Computed properties of WRe2S2Se4 (P3m1)

WRe2S2Se4 was modelled from WMo2S2Se4 (P3m1) by replacing Mo by Re.

Structure relaxed by r2SCAN+D3(BJ) in the program VASP. Relaxed separately: rev-vdW-DF2 (VASP).

Computing times, on virtual CPUs of a shared AMD EPYC server
Method | k-points | One run
r2SCAN+D3(BJ) (VASP) | 11×11×2 | not given
r2SCAN+D3(BJ) (GPAW) | 11×11×2 | 3.3 min on 8 CPUs
rev-vdW-DF2 (VASP) | 11×11×2 | not given
One run is the wall time to compute the 9-atom cell from scratch, at fixed geometry with those k-points, plus any analysis of its bands, orbitals and charges, which differs between methods.

A machine-learned potential finds that this structure, once disturbed, distorts and gains at least 48 meV per atom. The formation energy's elemental references include the S8 molecule. The density of states is a broadened average over interpolated bands, and can be 20% or more from the value at the Fermi level itself.

The crystal is trigonal, P3m1 (No. 156), with a = 3.217 Å, c = 19.752 Å. Its sites are S 1b (1/3, 2/3, 0.0779), 1b (1/3, 2/3, 0.9212); Se 1a (0, 0, 0.5912), 1a (0, 0, 0.7630), 1b (1/3, 2/3, 0.2624), 1b (1/3, 2/3, 0.4345); Re 1a (0, 0, 0.3478), 1b (1/3, 2/3, 0.6779); W 1a (0, 0, 0.9996).

Method | Formation energy (eV/atom) | Volume per atom (Å³) | Density of states at E_F (states/eV per atom)
r2SCAN+D3(BJ) | −0.389 | 19.67 | 0.60
rev-vdW-DF2 | −0.365 | 19.60 | 0.53

It has no band gap in r2SCAN+D3(BJ), and the states at the Fermi level are mainly Re d.